Relaxed structures: RbGeBi

Shear strain was applied to RbGeBi between [1-100] and [0001]. The strain is the decrease of the right angle between them, in hundredths of a radian. Indices refer to the conventional cell of the ordered crystal (P63mc). Only the atoms relaxed in the strained cells.

RbGeBi (P63mc), relaxed in mBEEF (VASP):
{"group": "P6_3mc", "cell": {"a": 4.337, "c": 13.57}, "sites": [["Bi", "2b", "1/3", "2/3", 0.2966], ["Ge", "2a", 0, 0, 0.198], ["Rb", "2b", "1/3", "2/3", 0.0092]]}

RbGeBi (P63mc), +1.8% shear strain between [1-100] and [0001], relaxed in r2SCAN (VASP):
{"group": "Cm", "cell": {"a": 7.472, "b": 4.314, "c": 13.53, "beta": 91.03}, "sites": [["Bi", "2a", 0.1687, 0.5, 0.2977], ["Bi", "2a", 0.3345, 0, 0.7977], ["Ge", "2a", 0.4985, 0.5, 0.6977], ["Ge", "2a", 0.4994, 0.5, 0.1977], ["Rb", "2a", 0.1663, 0.5, 0.0083], ["Rb", "2a", 0.3327, 0, 0.5084]]}

RbGeBi (P63mc), +1.8% shear strain between [1-100] and [0001], relaxed in PBEsol (VASP):
{"group": "Cm", "cell": {"a": 7.409, "b": 4.278, "c": 13.368, "beta": 91.03}, "sites": [["Bi", "2a", 0.1688, 0.5, 0.2986], ["Bi", "2a", 0.3342, 0, 0.7987], ["Ge", "2a", 0.4981, 0.5, 0.697], ["Ge", "2a", 0.4995, 0.5, 0.1969], ["Rb", "2a", 0.1664, 0.5, 0.0082], ["Rb", "2a", 0.333, 0, 0.5082]]}

RbGeBi (P63mc), +3.6% shear strain between [1-100] and [0001], relaxed in r2SCAN (VASP):
{"group": "Cm", "cell": {"a": 7.473, "b": 4.314, "c": 13.532, "beta": 92.06}, "sites": [["Bi", "2a", 0.1715, 0.5, 0.2976], ["Bi", "2a", 0.3349, 0, 0.7977], ["Ge", "2a", 0.4963, 0.5, 0.6978], ["Ge", "2a", 0.4997, 0.5, 0.1976], ["Rb", "2a", 0.166, 0.5, 0.0084], ["Rb", "2a", 0.3316, 0, 0.5084]]}

RbGeBi (P63mc), +3.6% shear strain between [1-100] and [0001], relaxed in PBEsol (VASP):
{"group": "Cm", "cell": {"a": 7.41, "b": 4.278, "c": 13.369, "beta": 92.06}, "sites": [["Bi", "2a", 0.1719, 0.5, 0.2985], ["Bi", "2a", 0.3344, 0, 0.7987], ["Ge", "2a", 0.4956, 0.5, 0.697], ["Ge", "2a", 0.5, 0.5, 0.1969], ["Rb", "2a", 0.1663, 0.5, 0.0082], ["Rb", "2a", 0.3318, 0, 0.5083]]}

RbGeBi (P63mc), +5.4% shear strain between [1-100] and [0001], relaxed in r2SCAN (VASP):
{"group": "Cm", "cell": {"a": 7.474, "b": 4.314, "c": 13.534, "beta": 93.09}, "sites": [["Bi", "2a", 0.1757, 0.5, 0.2974], ["Bi", "2a", 0.3342, 0, 0.7979], ["Ge", "2a", 0.0012, 0, 0.1974], ["Ge", "2a", 0.4929, 0.5, 0.6979], ["Rb", "2a", 0.1662, 0.5, 0.0083], ["Rb", "2a", 0.3298, 0, 0.5086]]}

RbGeBi (P63mc), +5.4% shear strain between [1-100] and [0001], relaxed in PBEsol (VASP):
{"group": "Cm", "cell": {"a": 7.412, "b": 4.278, "c": 13.372, "beta": 93.09}, "sites": [["Bi", "2a", 0.1757, 0.5, 0.2983], ["Bi", "2a", 0.3341, 0, 0.7988], ["Ge", "2a", 0.0011, 0, 0.1967], ["Ge", "2a", 0.4927, 0.5, 0.6971], ["Rb", "2a", 0.1664, 0.5, 0.0082], ["Rb", "2a", 0.33, 0, 0.5085]]}
